Monoclinic ZnV2Se4 from first principles

ZnV2Se4 was modelled from MgV2Se4 (C2/m) by replacing Mg by Zn.

We optimised the atoms and lattice with plane-wave r2SCAN in VASP, keeping the symmetry. For comparison we relaxed it with PBEsol (GPAW) and the machine-learned potential PET-OMat-S.

Computing times, on virtual CPUs of a shared Intel Xeon server
Method | k-points | One run
r2SCAN (VASP) | 12×7×12 | not given
PBEsol (GPAW) | 12×7×12 | 9.7 min on 8 CPUs
PET-OMat-S | n/a | under 1 s on 1 CPU
PBEsol+DMFT (w2dynamics) | 10×6×10 | not given
One run is the wall time to compute the 7-atom cell from scratch, at fixed geometry with those k-points, plus any analysis of its bands, orbitals and charges, which differs between methods. DMFT's k-points and times are for primitive cells, which can have fewer atoms, and one run covers its bands and all the iterations of its loop.

The density of states is a broadened average over interpolated bands, and can be 20% or more from the value at the Fermi level itself.

data_ZnV2Se4
_symmetry_space_group_name_H-M 'C2/m'
_symmetry_Int_Tables_number 12
_cell_length_a 13.706
_cell_length_b 3.451
_cell_length_c 6.124
_cell_angle_alpha 90
_cell_angle_beta 116.25
_cell_angle_gamma 90
loop_
_atom_site_label
_atom_site_fract_x
_atom_site_fract_y
_atom_site_fract_z
Zn1 0 0 0
V1 0.2534 0 0.3194
Se1 0.112 0 0.4623
Se2 0.3548 0 0.0155

At 0 K, PET-OMat-S finds it unstable, with imaginary vibration in a supercell of 56 atoms (down to 57i cm⁻¹).

Method | Formation energy (eV/atom) | Volume per atom (Å³) | Bulk modulus (GPa) | Density of states at E_F (states/eV per atom)
r2SCAN | −0.734 | 18.55 | n/a | 0.44
PBEsol | −0.656 | 17.79 | n/a | 0.51
PET-OMat-S | −0.626 | 18.94 | 58 | n/a

It has no band gap in r2SCAN, and the states at the Fermi level are mainly V d. Dynamical mean-field theory (PBEsol+DMFT in w2dynamics; U = 4.9 eV and J = 0.64 eV on V d; a static U of 3 eV on Se p) describes the paramagnet at 600 K. Such results depend on U and J, and some true Mott insulators stay metals. The paramagnet is a metal whose quasiparticles are damped, so its mass enhancement is rough. It has a mass enhancement of 2.0 and unscreened d moments of up to 0.9 μB.